Computed properties of LaAl4ScO9 (Cm)

This crystal was built from LaY4LuO9 (Cm; itself made from Y2O3 by substitution) by replacing Lu by Sc, then replacing Y by Al.

VASP relaxed the cell in PBEsol, with PBE PAW potentials (O, Al, Sc_sv, La), a 520 eV cutoff, Gaussian smearing of 0.02 eV, at least 30 steps in each loop of a response to a field. That geometry also served for the hybrid HSE06 (VASP). A copy was also relaxed with the machine-learned potential MACE-MPA-0.

Computing times, on virtual CPUs of a shared Intel Xeon server
Method | k-points | One run
PBEsol (VASP) | 7×7×3 | 4.6 min on 1 CPU
r2SCAN (VASP) | 7×7×3 | 12 min on 1 CPU
HSE06 (VASP) | 4×4×2 | 9.6 min on 16 CPUs
MACE-MPA-0 | n/a | under 1 s on 1 CPU
One run is the wall time to compute the 15-atom cell from scratch, at fixed geometry with those k-points, plus any analysis of its bands, orbitals and charges, which differs between methods.

An atom moved by 1.6 Å as the cell relaxed, so its bonds may not be those that it was built with. A machine-learned potential finds that this structure, once disturbed, distorts and gains at least 87 meV per atom.

data_LaAl4ScO9
_symmetry_space_group_name_H-M 'Cm'
_symmetry_Int_Tables_number 8
_cell_length_a 13.791
_cell_length_b 3.011
_cell_length_c 7.919
_cell_angle_alpha 90
_cell_angle_beta 104.08
_cell_angle_gamma 90
loop_
_atom_site_label
_atom_site_fract_x
_atom_site_fract_y
_atom_site_fract_z
O1 0.089 0 0.4366
O2 0.8179 0 0.9505
O3 0.7484 0 0.3938
O4 0.3671 0 0.2583
O5 0.5977 0 0.7306
O6 0.4733 0 0.9194
O7 0.1393 0 0.0582
O8 0.2524 0 0.6475
O9 0.9139 0 0.6165
Al1 0.6613 0 0.5503
Al2 0.3384 0 0.4864
Al3 0.0362 0 0.7879
Al4 0.3401 0 0.8446
La1 0.989 0 0.1825
Sc1 0.7359 0 0.1369

Method | Band gap (eV) | Formation energy (eV/atom) | Volume per atom (Å³)
PBEsol | 2.13 | −3.112 | 10.63
HSE06 | 3.54 | n/a | n/a
MACE-MPA-0 | n/a | −3.164 | 11.07

In PBEsol the gap is direct; the valence edge is mainly O p.

At 0 K, MACE-MPA-0 finds it unstable, with imaginary vibration at the zone centre (down to 50i cm⁻¹).